Relaxed structures: LiMg6GaO8

In LiMg6GaO8, one Mg atom in 12 (site 2 of 3) was replaced by In or Au. All runs used one cell of 32 atoms, in which the atoms and the lattice relaxed.

In substituting for Mg (site 2 of 3) in LiMg6GaO8 (P4/mmm), 1 in 12, relaxed in PBE (VASP):
{"group": "I4/mmm", "cell": {"a": 6.08, "c": 17.25}, "sites": [["Ga", "4c", 0, 0.5, 0], ["In", "2b", 0, 0, 0.5], ["Li", "4d", 0, 0.5, 0.25], ["Mg", "2a", 0, 0, 0], ["Mg", "4e", 0, 0, 0.2498], ["Mg", "16m", 0.2465, 0.2465, 0.1333], ["O", "4e", 0, 0, 0.1248], ["O", "4e", 0, 0, 0.3732], ["O", "8f", 0.25, 0.25, 0.25], ["O", "8g", 0, 0.5, 0.1167], ["O", "8h", 0.2431, 0.2431, 0]]}

Au substituting for Mg (site 2 of 3) in LiMg6GaO8 (P4/mmm), 1 in 12, spin-polarized, relaxed in PBE (VASP):
{"group": "I4/mmm", "cell": {"a": 6.114, "c": 16.926}, "sites": [["Au", "2b", 0, 0, 0.5], ["Ga", "4c", 0, 0.5, 0], ["Li", "4d", 0, 0.5, 0.25], ["Mg", "2a", 0, 0, 0], ["Mg", "4e", 0, 0, 0.2488], ["Mg", "16m", 0.2468, 0.2468, 0.1305], ["O", "4e", 0, 0, 0.1267], ["O", "4e", 0, 0, 0.3716], ["O", "8f", 0.25, 0.25, 0.25], ["O", "8g", 0, 0.5, 0.1132], ["O", "8h", 0.2304, 0.2304, 0]]}
